Relaxed structures: LaRhSn5

One point defect at a time was put into LaRhSn5: Sn vacancy (12-fold site); Rh-on-La antisite. The perfect cell has 28 atoms. Its lattice was held, and the atoms relaxed.

LaRhSn5 (P4/mmm), relaxed in r2SCAN:
{"group": "P4/mmm", "cell": {"a": 4.717, "c": 7.793}, "sites": [["La", "1a", 0, 0, 0], ["Rh", "1b", 0, 0, 0.5], ["Sn", "1c", 0.5, 0.5, 0], ["Sn", "4i", 0, 0.5, 0.3078]]}

A neutral Sn vacancy (12-fold site) in LaRhSn5 (P4/mmm), 28-atom cell, relaxed in r2SCAN:
{"group": "I4/mmm", "cell": {"a": 9.433, "c": 15.586}, "sites": [["La", "8h", 0.2492, 0.2492, 0], ["Rh", "8f", 0.25, 0.25, 0.25], ["Sn", "2a", 0, 0, 0], ["Sn", "4c", 0, 0.5, 0], ["Sn", "16n", 0, 0.2385, 0.3488], ["Sn", "16n", 0, 0.2546, 0.156]]}

A neutral Sn vacancy (12-fold site) in LaRhSn5 (P4/mmm), 28-atom cell, relaxed in PBEsol:
{"group": "I4/mmm", "cell": {"a": 9.358, "c": 15.345}, "sites": [["La", "8h", 0.2487, 0.2487, 0], ["Rh", "8f", 0.25, 0.25, 0.25], ["Sn", "2a", 0, 0, 0], ["Sn", "4c", 0, 0.5, 0], ["Sn", "16n", 0, 0.2386, 0.3502], ["Sn", "16n", 0, 0.255, 0.1549]]}

A neutral Rh-on-La antisite in LaRhSn5 (P4/mmm), 28-atom cell, relaxed in r2SCAN:
28
Lattice="0 9.4334 0 -9.4334 0 0 4.7167 4.7167 7.793" pbc="T T T"
Rh -0.014 1.942 0.016
Sn -6.918 2.291 0.004
Sn -2.545 2.289 0.022
La -0.016 4.649 0.015
La -4.732 4.738 0.015
Sn -7.23 7.139 0.018
Sn -2.235 7.138 0.008
La -4.733 9.285 0.016
Sn -7.096 4.656 2.42
Sn -2.368 4.661 2.421
Sn -4.723 7.017 2.38
Sn -0.02 7.083 2.351
Sn -7.158 9.37 2.369
Sn -2.306 9.366 2.368
Sn -4.74 2.231 2.454
Sn -0.005 2.21 2.545
Rh -4.732 4.612 3.809
Rh -0.016 4.603 3.878
Rh -4.732 9.32 3.946
Rh -0.016 9.329 4.014
Sn -4.746 6.927 5.279
Sn -0.007 6.948 5.369
Sn -2.38 9.378 5.403
Sn 2.348 9.373 5.403
Sn -0.025 11.734 5.444
Sn -2.443 4.65 5.455
Sn 2.408 4.652 5.453
Sn -4.729 11.8 5.472

A neutral Rh-on-La antisite in LaRhSn5 (P4/mmm), 28-atom cell, relaxed in PBEsol:
28
Lattice="0 9.3579 0 -9.3579 0 0 4.6789 4.6789 7.6727" pbc="T T T"
Rh -0.019 1.631 0.013
Sn -6.907 2.302 0.014
Sn -2.486 2.306 0.016
La -0.015 4.61 0.015
La -4.697 4.666 0.014
Sn -7.149 7.046 0.016
Sn -2.24 7.046 0.014
La -4.694 9.241 0.015
Sn -4.694 6.974 2.313
Sn -0.016 7.022 2.299
Sn -7.137 9.312 2.276
Sn -2.251 9.312 2.274
Sn -4.696 2.226 2.396
Sn -7.047 4.623 2.38
Sn -2.342 4.624 2.378
Sn -0.014 2.238 2.491
Rh -4.694 4.588 3.742
Rh -0.016 4.596 3.833
Rh -4.695 9.276 3.868
Rh -0.015 9.266 3.96
Sn -4.693 6.918 5.21
Sn -0.015 6.905 5.306
Sn -2.368 9.304 5.322
Sn 2.337 9.303 5.323
Sn -2.458 4.632 5.426
Sn 2.43 4.634 5.43
Sn -4.693 11.701 5.403
Sn -0.015 11.653 5.389
